Relaxed structures: Zr2Ti2VN5

In Zr2Ti2VN5, one Zr atom in 8 was replaced by Na, Sn or Hf. All runs used one cell of 40 atoms, in which the atoms and the lattice relaxed.

Zr2Ti2VN5 (R-3m), relaxed in r2SCAN:
{"group": "R-3m", "cell": {"a": 3.082, "c": 37.671}, "sites": [["N", "3b", 0, 0, 0.5], ["N", "6c", 0, 0, 0.093], ["N", "6c", 0, 0, 0.3029], ["Ti", "6c", 0, 0, 0.3946], ["V", "3a", 0, 0, 0], ["Zr", "6c", 0, 0, 0.2031]]}

Zr2Ti2VN5 (R-3m), relaxed in r2SCAN+SOC:
{"group": "R-3m", "cell": {"a": 3.082, "c": 37.668}, "sites": [["N", "3b", 0, 0, 0.5], ["N", "6c", 0, 0, 0.0931], ["N", "6c", 0, 0, 0.3029], ["Ti", "6c", 0, 0, 0.3946], ["V", "3a", 0, 0, 0], ["Zr", "6c", 0, 0, 0.2031]]}

Zr2Ti2VN5 (R-3m), relaxed in HSE06:
{"group": "R-3m", "cell": {"a": 3.062, "c": 37.46}, "sites": [["N", "3b", 0, 0, 0.5], ["N", "6c", 0, 0, 0.0928], ["N", "6c", 0, 0, 0.3027], ["Ti", "6c", 0, 0, 0.3942], ["V", "3a", 0, 0, 0], ["Zr", "6c", 0, 0, 0.203]]}

Na substituting for Zr in Zr2Ti2VN5 (R-3m), 1 in 8, relaxed in r2SCAN (doubtful: the cells may differ in a second way, such as a distortion that only some of them made, so their differences needn't come from the stated change):
{"group": "R3m", "cell": {"a": 6.159, "c": 37.601}, "sites": [["N", "3a", 0, 0, 0.0935], ["N", "3a", 0, 0, 0.3015], ["N", "3a", 0, 0, 0.5004], ["N", "3a", 0, 0, 0.6964], ["N", "3a", 0, 0, 0.9066], ["N", "9b", 0, 0.5, 0.0934], ["N", "9b", 0.0008, 0.5004, 0.6976], ["N", "9b", 0.0082, 0.5041, 0.4993], ["N", "9b", 0.1673, 0.3346, 0.6364], ["N", "9b", 0.1713, 0.3425, 0.2404], ["Na", "3a", 0, 0, 0.2032], ["Ti", "3a", 0, 0, 0.396], ["Ti", "3a", 0, 0, 0.6083], ["Ti", "9b", 0.0004, 0.5002, 0.3944], ["Ti", "9b", 0.1679, 0.3358, 0.9375], ["V", "3a", 0, 0, 0.9968], ["V", "9b", 0.0214, 0.5107, 0.0006], ["Zr", "3a", 0, 0, 0.7955], ["Zr", "9b", 0.0005, 0.5002, 0.203], ["Zr", "9b", 0.0008, 0.5004, 0.7979]]}

Na substituting for Zr in Zr2Ti2VN5 (R-3m), 1 in 8, relaxed in PBEsol (doubtful: the cells may differ in a second way, such as a distortion that only some of them made, so their differences needn't come from the stated change):
{"group": "R3m", "cell": {"a": 6.116, "c": 37.345}, "sites": [["N", "3a", 0, 0, 0.0932], ["N", "3a", 0, 0, 0.304], ["N", "3a", 0, 0, 0.4996], ["N", "3a", 0, 0, 0.6982], ["N", "3a", 0, 0, 0.9068], ["N", "9b", 0.0009, 0.5005, 0.6965], ["N", "9b", 0.0088, 0.5044, 0.0927], ["N", "9b", 0.1668, 0.3336, 0.2402], ["N", "9b", 0.1671, 0.3341, 0.636], ["N", "9b", 0.1705, 0.341, 0.8339], ["Na", "3a", 0, 0, 0.7967], ["Ti", "3a", 0, 0, 0.3919], ["Ti", "3a", 0, 0, 0.6041], ["Ti", "9b", 0.0025, 0.5013, 0.3957], ["Ti", "9b", 0.167, 0.3341, 0.9389], ["V", "3a", 0, 0, 0.0025], ["V", "9b", 0.176, 0.352, 0.3329], ["Zr", "3a", 0, 0, 0.2045], ["Zr", "9b", 0.1668, 0.3335, 0.1303], ["Zr", "9b", 0.167, 0.334, 0.5356]]}

Na substituting for Zr in Zr2Ti2VN5 (R-3m), 1 in 8, relaxed in r2SCAN+SOC (doubtful: the cells may differ in a second way, such as a distortion that only some of them made, so their differences needn't come from the stated change):
{"group": "R3m", "cell": {"a": 6.16, "c": 37.603}, "sites": [["N", "3a", 0, 0, 0.0935], ["N", "3a", 0, 0, 0.3015], ["N", "3a", 0, 0, 0.5004], ["N", "3a", 0, 0, 0.6965], ["N", "3a", 0, 0, 0.9066], ["N", "9b", 0.0001, 0.5, 0.0934], ["N", "9b", 0.0008, 0.5004, 0.6976], ["N", "9b", 0.0082, 0.5041, 0.4993], ["N", "9b", 0.1673, 0.3345, 0.6364], ["N", "9b", 0.1713, 0.3425, 0.2404], ["Na", "3a", 0, 0, 0.2032], ["Ti", "3a", 0, 0, 0.396], ["Ti", "3a", 0, 0, 0.6083], ["Ti", "9b", 0.0004, 0.5002, 0.3944], ["Ti", "9b", 0.1679, 0.3359, 0.9375], ["V", "3a", 0, 0, 0.9969], ["V", "9b", 0.021, 0.5105, 0.0006], ["Zr", "3a", 0, 0, 0.7955], ["Zr", "9b", 0.0005, 0.5002, 0.203], ["Zr", "9b", 0.0008, 0.5004, 0.7979]]}

Na substituting for Zr in Zr2Ti2VN5 (R-3m), 1 in 8, relaxed in HSE06 (doubtful: the cells may differ in a second way, such as a distortion that only some of them made, so their differences needn't come from the stated change):
{"group": "R3m", "cell": {"a": 6.118, "c": 37.469}, "sites": [["N", "3a", 0, 0, 0.0931], ["N", "3a", 0, 0, 0.3004], ["N", "3a", 0, 0, 0.5004], ["N", "3a", 0, 0, 0.6966], ["N", "3a", 0, 0, 0.9069], ["N", "9b", 0.0081, 0.504, 0.4994], ["N", "9b", 0.1667, 0.3334, 0.0313], ["N", "9b", 0.1668, 0.3336, 0.6362], ["N", "9b", 0.1671, 0.3342, 0.4265], ["N", "9b", 0.1714, 0.3428, 0.2406], ["Na", "3a", 0, 0, 0.2033], ["Ti", "3a", 0, 0, 0.3963], ["Ti", "3a", 0, 0, 0.6087], ["Ti", "9b", 0.0005, 0.5003, 0.3943], ["Ti", "9b", 0.167, 0.334, 0.9376], ["V", "3a", 0, 0, 0.9971], ["V", "9b", 0.032, 0.516, 0.0005], ["Zr", "3a", 0, 0, 0.7954], ["Zr", "9b", 0.0003, 0.5001, 0.798], ["Zr", "9b", 0.0007, 0.5003, 0.2028]]}

Sn substituting for Zr in Zr2Ti2VN5 (R-3m), 1 in 8, relaxed in r2SCAN (doubtful: the cells may differ in a second way, such as a distortion that only some of them made, so their differences needn't come from the stated change):
{"group": "R3m", "cell": {"a": 6.169, "c": 37.86}, "sites": [["N", "3a", 0, 0, 0.0938], ["N", "3a", 0, 0, 0.304], ["N", "3a", 0, 0, 0.5007], ["N", "3a", 0, 0, 0.6995], ["N", "3a", 0, 0, 0.9074], ["N", "9b", 0.0044, 0.5022, 0.9082], ["N", "9b", 0.0091, 0.5045, 0.5002], ["N", "9b", 0.1671, 0.3341, 0.6367], ["N", "9b", 0.1678, 0.3355, 0.4279], ["N", "9b", 0.1698, 0.3396, 0.0306], ["Sn", "3a", 0, 0, 0.796], ["Ti", "3a", 0, 0, 0.3913], ["Ti", "3a", 0, 0, 0.6037], ["Ti", "9b", 0.1679, 0.3357, 0.9396], ["Ti", "9b", 0.1722, 0.3444, 0.7282], ["V", "3a", 0, 0, 0.0056], ["V", "9b", 0.1805, 0.3611, 0.3332], ["Zr", "3a", 0, 0, 0.2053], ["Zr", "9b", 0.0006, 0.5003, 0.7979], ["Zr", "9b", 0.0031, 0.5016, 0.2043]]}

Sn substituting for Zr in Zr2Ti2VN5 (R-3m), 1 in 8, relaxed in PBEsol (doubtful: the cells may differ in a second way, such as a distortion that only some of them made, so their differences needn't come from the stated change):
{"group": "R3m", "cell": {"a": 6.123, "c": 37.638}, "sites": [["N", "3a", 0, 0, 0.0935], ["N", "3a", 0, 0, 0.3046], ["N", "3a", 0, 0, 0.5008], ["N", "3a", 0, 0, 0.699], ["N", "3a", 0, 0, 0.9078], ["N", "9b", 0.0006, 0.5003, 0.0936], ["N", "9b", 0.0036, 0.5018, 0.9084], ["N", "9b", 0.0058, 0.5029, 0.5009], ["N", "9b", 0.1672, 0.3343, 0.6369], ["N", "9b", 0.1688, 0.3376, 0.0301], ["Sn", "3a", 0, 0, 0.7963], ["Ti", "3a", 0, 0, 0.3916], ["Ti", "3a", 0, 0, 0.6042], ["Ti", "9b", 0.1675, 0.3349, 0.9397], ["Ti", "9b", 0.1713, 0.3426, 0.7281], ["V", "3a", 0, 0, 0.0043], ["V", "9b", 0.1779, 0.3559, 0.3333], ["Zr", "3a", 0, 0, 0.2055], ["Zr", "9b", 0.0007, 0.5004, 0.7978], ["Zr", "9b", 0.0025, 0.5012, 0.2044]]}

Sn substituting for Zr in Zr2Ti2VN5 (R-3m), 1 in 8, relaxed in r2SCAN+SOC (doubtful: the cells may differ in a second way, such as a distortion that only some of them made, so their differences needn't come from the stated change):
{"group": "R3m", "cell": {"a": 6.17, "c": 37.856}, "sites": [["N", "3a", 0, 0, 0.0926], ["N", "3a", 0, 0, 0.3005], ["N", "3a", 0, 0, 0.4993], ["N", "3a", 0, 0, 0.6961], ["N", "3a", 0, 0, 0.9062], ["N", "9b", 0.0008, 0.5004, 0.6966], ["N", "9b", 0.0022, 0.5011, 0.9054], ["N", "9b", 0.0062, 0.5031, 0.3027], ["N", "9b", 0.1689, 0.3378, 0.4251], ["N", "9b", 0.1712, 0.3425, 0.8332], ["Sn", "3a", 0, 0, 0.204], ["Ti", "3a", 0, 0, 0.3963], ["Ti", "3a", 0, 0, 0.6087], ["Ti", "9b", 0.0024, 0.5012, 0.3938], ["Ti", "9b", 0.0111, 0.5055, 0.6051], ["V", "3a", 0, 0, 0.9944], ["V", "9b", 0.0277, 0.5139, 0.0002], ["Zr", "3a", 0, 0, 0.7947], ["Zr", "9b", 0.167, 0.3339, 0.5354], ["Zr", "9b", 0.1682, 0.3365, 0.1291]]}

Hf substituting for Zr in Zr2Ti2VN5 (R-3m), 1 in 8, relaxed in r2SCAN (doubtful: the cells may differ in a second way, such as a distortion that only some of them made, so their differences needn't come from the stated change):
{"group": "R3m", "cell": {"a": 6.165, "c": 37.646}, "sites": [["Hf", "3a", 0, 0, 0.7971], ["N", "3a", 0, 0, 0.0934], ["N", "3a", 0, 0, 0.3016], ["N", "3a", 0, 0, 0.5002], ["N", "3a", 0, 0, 0.6965], ["N", "3a", 0, 0, 0.9068], ["N", "9b", 0.0011, 0.5005, 0.3033], ["N", "9b", 0.0027, 0.5013, 0.4993], ["N", "9b", 0.0029, 0.5015, 0.6976], ["N", "9b", 0.1677, 0.3354, 0.2401], ["N", "9b", 0.17, 0.34, 0.427], ["Ti", "3a", 0, 0, 0.3955], ["Ti", "3a", 0, 0, 0.6071], ["Ti", "9b", 0.0004, 0.5002, 0.3945], ["Ti", "9b", 0.0022, 0.5011, 0.6046], ["V", "3a", 0, 0, 0.9958], ["V", "9b", 0.0265, 0.5132, 0.0015], ["Zr", "3a", 0, 0, 0.2029], ["Zr", "9b", 0.1669, 0.3338, 0.5363], ["Zr", "9b", 0.1673, 0.3346, 0.1302]]}

Hf substituting for Zr in Zr2Ti2VN5 (R-3m), 1 in 8, relaxed in PBEsol (doubtful: the cells may differ in a second way, such as a distortion that only some of them made, so their differences needn't come from the stated change):
{"group": "R3m", "cell": {"a": 6.118, "c": 37.402}, "sites": [["Hf", "3a", 0, 0, 0.797], ["N", "3a", 0, 0, 0.093], ["N", "3a", 0, 0, 0.3018], ["N", "3a", 0, 0, 0.5001], ["N", "3a", 0, 0, 0.6959], ["N", "3a", 0, 0, 0.9071], ["N", "9b", 0.0012, 0.5006, 0.3036], ["N", "9b", 0.0019, 0.501, 0.6974], ["N", "9b", 0.0024, 0.5012, 0.4994], ["N", "9b", 0.1675, 0.3351, 0.2403], ["N", "9b", 0.1695, 0.3389, 0.4267], ["Ti", "3a", 0, 0, 0.3956], ["Ti", "3a", 0, 0, 0.6065], ["Ti", "9b", 0.0002, 0.5001, 0.3946], ["Ti", "9b", 0.0012, 0.5006, 0.6047], ["V", "3a", 0, 0, 0.9971], ["V", "9b", 0.0237, 0.5118, 0.0011], ["Zr", "3a", 0, 0, 0.2029], ["Zr", "9b", 0.1669, 0.3337, 0.5364], ["Zr", "9b", 0.1671, 0.3342, 0.1301]]}

Hf substituting for Zr in Zr2Ti2VN5 (R-3m), 1 in 8, relaxed in r2SCAN+SOC (doubtful: the cells may differ in a second way, such as a distortion that only some of them made, so their differences needn't come from the stated change):
{"group": "R3m", "cell": {"a": 6.165, "c": 37.648}, "sites": [["Hf", "3a", 0, 0, 0.2029], ["N", "3a", 0, 0, 0.0932], ["N", "3a", 0, 0, 0.3035], ["N", "3a", 0, 0, 0.4998], ["N", "3a", 0, 0, 0.6984], ["N", "3a", 0, 0, 0.9066], ["N", "9b", 0.0021, 0.501, 0.0933], ["N", "9b", 0.0068, 0.5034, 0.9063], ["N", "9b", 0.1672, 0.3345, 0.03], ["N", "9b", 0.1681, 0.3361, 0.8341], ["N", "9b", 0.1682, 0.3364, 0.6357], ["Ti", "3a", 0, 0, 0.3929], ["Ti", "3a", 0, 0, 0.6045], ["Ti", "9b", 0.1669, 0.3337, 0.9388], ["Ti", "9b", 0.1678, 0.3355, 0.7288], ["V", "3a", 0, 0, 0.0042], ["V", "9b", 0.18, 0.3599, 0.3318], ["Zr", "3a", 0, 0, 0.7971], ["Zr", "9b", 0.0005, 0.5003, 0.797], ["Zr", "9b", 0.0013, 0.5006, 0.2031]]}

Hf substituting for Zr in Zr2Ti2VN5 (R-3m), 1 in 8, relaxed in HSE06 (doubtful: the cells may differ in a second way, such as a distortion that only some of them made, so their differences needn't come from the stated change):
{"group": "R3m", "cell": {"a": 6.134, "c": 37.445}, "sites": [["Hf", "3a", 0, 0, 0.7971], ["N", "3a", 0, 0, 0.0932], ["N", "3a", 0, 0, 0.3009], ["N", "3a", 0, 0, 0.5003], ["N", "3a", 0, 0, 0.697], ["N", "3a", 0, 0, 0.9066], ["N", "9b", 0.0014, 0.5007, 0.4995], ["N", "9b", 0.0043, 0.5022, 0.3033], ["N", "9b", 0.0062, 0.5031, 0.6977], ["N", "9b", 0.1684, 0.3367, 0.24], ["N", "9b", 0.1705, 0.3409, 0.4268], ["Ti", "3a", 0, 0, 0.3957], ["Ti", "3a", 0, 0, 0.6078], ["Ti", "9b", 0.0002, 0.5001, 0.3942], ["Ti", "9b", 0.006, 0.503, 0.6048], ["V", "3a", 0, 0, 0.9937], ["V", "9b", 0.0363, 0.5181, 0.002], ["Zr", "3a", 0, 0, 0.2032], ["Zr", "9b", 0.1668, 0.3337, 0.5361], ["Zr", "9b", 0.1677, 0.3354, 0.1304]]}
